Relaxed structures: RuO2

The crystal structure of RuO2 was changed from rutile to Pa-3, fluorite or anatase. The composition was held, and the atoms and the lattice relaxed within each structure's symmetry.

RuO2 (Fm-3m), relaxed in PBEsol:
{"group": "Fm-3m", "cell": {"a": 4.772}, "sites": [["O", "8c", 0.25, 0.25, 0.25], ["Ru", "4a", 0, 0, 0]]}

RuO2 (I41/amd), relaxed in PBEsol:
{"group": "I4_1/amd", "origin": 2, "cell": {"a": 3.807, "c": 9.793}, "sites": [["O", "8e", 0, 0.25, 0.0772], ["Ru", "4a", 0, 0.25, 0.875]]}
